Computed properties of HfTaTiRuO8 (P-1)

HfTaTiRuO8 was derived from HfWTi2O8 (C2/m; itself made from TiO2 by substitution) by replacing W by Ta, then replacing 50% of the Ti by Ru in an ordered pattern.

Method
VASP relaxed the cell in r2SCAN, with PBE PAW potentials (O, Ti_sv, Ru_pv, Hf_pv, Ta_pv), a 520 eV cutoff, Gaussian smearing of 0.1 eV. That geometry also served for the hybrid HSE06 (VASP). A copy was also relaxed with PBEsol (VASP).

Computing times, on virtual CPUs of a shared Intel Xeon server
Method | k-points | One run
r2SCAN (VASP) | 6×6×6 | not given
r2SCAN (GPAW) | 6×6×6 | 24 min on 8 CPUs
PBEsol (VASP) | 6×6×6 | not given
LAK (VASP) | 6×6×6 | not given
HSE06 (VASP) | 3×3×4 | not given
One run is the wall time to compute the 12-atom cell from scratch, at fixed geometry with those k-points, plus any analysis of its bands, orbitals and charges, which differs between methods.

A machine-learned potential finds that this structure, once disturbed, distorts and gains at least 10 meV per atom. The density of states is a broadened average over interpolated bands, and can be 20% or more from the value at the Fermi level itself. The spins were started parallel, and another order may lie lower.

Structure
The crystal is triclinic (P-1). Its primitive cell in POSCAR format:
HfTaTiRuO8
1.0
4.6715 -3.0841 0.0147
4.7002 3.128 -0.0042
0.0051 -0.0144 4.7069
O Ru Ti Hf Ta
8 1 1 1 1
Direct
0.8374 0.3556 0.7011
0.6666 0.6387 0.2033
0.3334 0.3613 0.7967
0.6393 0.1597 0.3093
0.3607 0.8403 0.6907
0.1397 0.165 0.1843
0.8603 0.835 0.8157
0.1626 0.6444 0.2989
0.5 0 0
0 0.5 0
0 0 0.5
0.5 0.5 0.5

Stability
At 0 K, the machine-learned potential SevenNet-0 finds it unstable, with imaginary vibration at the zone centre (down to 56i cm⁻¹).

Properties
Property | r2SCAN | HSE06 | PBEsol
Band gap (eV) | 0.05 | 1.50 | 0.00
Formation energy (eV/atom) | −2.890 | n/a | −2.666
Spin moment per atom (μB) | 0.08 | 0.08 | 0.08
Volume per atom (Å³) | 11.42 | n/a | 11.28
Density of states within 0.4 eV of E_F (states/eV per atom) | n/a | n/a | 0.35

The r2SCAN gap is so narrow that the bands may be crossed or inverted.